Relaxed structures: HgO

In HgO, every Hg atom was replaced by Cu, Zn or Cd. Each began in the structure of HgO, and the atoms and the lattice relaxed within its symmetry.

HgO (Pnma), relaxed in r2SCAN+D3(BJ)+SOC (our DFT code):
{"group": "Pnma", "cell": {"a": 6.623, "b": 5.547, "c": 3.556}, "sites": [["Hg", "4c", 0.1134, 0.75, 0.7509], ["O", "4c", 0.1375, 0.25, 0.9228]]}

CuO (Pnma), relaxed in r2SCAN+D3(BJ) (our DFT code):
{"group": "Pnma", "cell": {"a": 6.087, "b": 3.883, "c": 3.328}, "sites": [["Cu", "4c", 0.1304, 0.75, 0.7832], ["O", "4c", 0.1348, 0.25, 0.8912]]}

CuO (Pnma), relaxed in rVV10 (our DFT code):
{"group": "Pnma", "cell": {"a": 6.209, "b": 3.933, "c": 3.527}, "sites": [["Cu", "4c", 0.1312, 0.75, 0.7861], ["O", "4c", 0.1366, 0.25, 0.9132]]}

CuO (Pnma), relaxed in r2SCAN+D3(BJ)+SOC (our DFT code):
{"group": "Pnma", "cell": {"a": 6.086, "b": 3.883, "c": 3.33}, "sites": [["Cu", "4c", 0.1305, 0.75, 0.7834], ["O", "4c", 0.1348, 0.25, 0.8913]]}

CuO (Pnma), relaxed in HSE06+D3(BJ) (our DFT code):
{"group": "Pnma", "cell": {"a": 6.061, "b": 3.883, "c": 3.288}, "sites": [["Cu", "4c", 0.1311, 0.75, 0.7863], ["O", "4c", 0.1335, 0.25, 0.886]]}

CuO (Pnma), relaxed in LDA (SIESTA):
{"group": "Pnma", "cell": {"a": 5.995, "b": 3.907, "c": 3.158}, "sites": [["Cu", "4c", 0.1262, 0.75, 0.7567], ["O", "4c", 0.1283, 0.25, 0.8612]]}

ZnO (Fm-3m), relaxed in r2SCAN+D3(BJ) (our DFT code):
{"group": "Fm-3m", "cell": {"a": 4.251}, "sites": [["O", "4a", 0, 0, 0], ["Zn", "4b", 0, 0, 0.5]]}

ZnO (Fm-3m), relaxed in rVV10 (our DFT code):
{"group": "Fm-3m", "cell": {"a": 4.35}, "sites": [["O", "4b", 0, 0, 0.5], ["Zn", "4a", 0, 0, 0]]}

ZnO (Fm-3m), relaxed in r2SCAN+D3(BJ)+SOC (our DFT code):
{"group": "Fm-3m", "cell": {"a": 4.251}, "sites": [["O", "4b", 0, 0, 0.5], ["Zn", "4a", 0, 0, 0]]}

ZnO (Fm-3m), relaxed in HSE06+D3(BJ) (our DFT code):
{"group": "Fm-3m", "cell": {"a": 4.236}, "sites": [["O", "4b", 0, 0, 0.5], ["Zn", "4a", 0, 0, 0]]}

CdO (Fm-3m), relaxed in rVV10 (our DFT code):
{"group": "Fm-3m", "cell": {"a": 4.781}, "sites": [["Cd", "4b", 0, 0, 0.5], ["O", "4a", 0, 0, 0]]}

CdO (Fm-3m), relaxed in HSE06+D3(BJ) (our DFT code):
{"group": "Fm-3m", "cell": {"a": 4.66}, "sites": [["Cd", "4a", 0, 0, 0], ["O", "4b", 0, 0, 0.5]]}

CdO (Pnma), held on the lattice of HgO, relaxed in r2SCAN+D3(BJ) (our DFT code):
{"group": "Pnma", "cell": {"a": 6.641, "b": 5.53, "c": 3.54}, "sites": [["Cd", "4c", 0.1596, 0.75, 0.9999], ["O", "4c", 0.1594, 0.25, 0.9999]]}

CdO (Pnma), held on the lattice of HgO, relaxed in rVV10 (our DFT code):
{"group": "Pnma", "cell": {"a": 6.767, "b": 5.583, "c": 3.614}, "sites": [["Cd", "4c", 0.1599, 0.75, 0.9999], ["O", "4c", 0.1597, 0.25, 0.9999]]}

CdO (Pnma), held on the lattice of HgO, relaxed in r2SCAN+D3(BJ)+SOC (our DFT code):
{"group": "Pnma", "cell": {"a": 6.623, "b": 5.547, "c": 3.556}, "sites": [["Cd", "4c", 0.1602, 0.75, 0.9998], ["O", "4c", 0.16, 0.25, 0.9998]]}

CdO (Pnma), held on the lattice of HgO, relaxed in HSE06+D3(BJ) (our DFT code):
{"group": "Pnma", "cell": {"a": 6.602, "b": 5.561, "c": 3.55}, "sites": [["Cd", "4c", 0.1605, 0.75, 0.9999], ["O", "4c", 0.1603, 0.25, 0.9999]]}
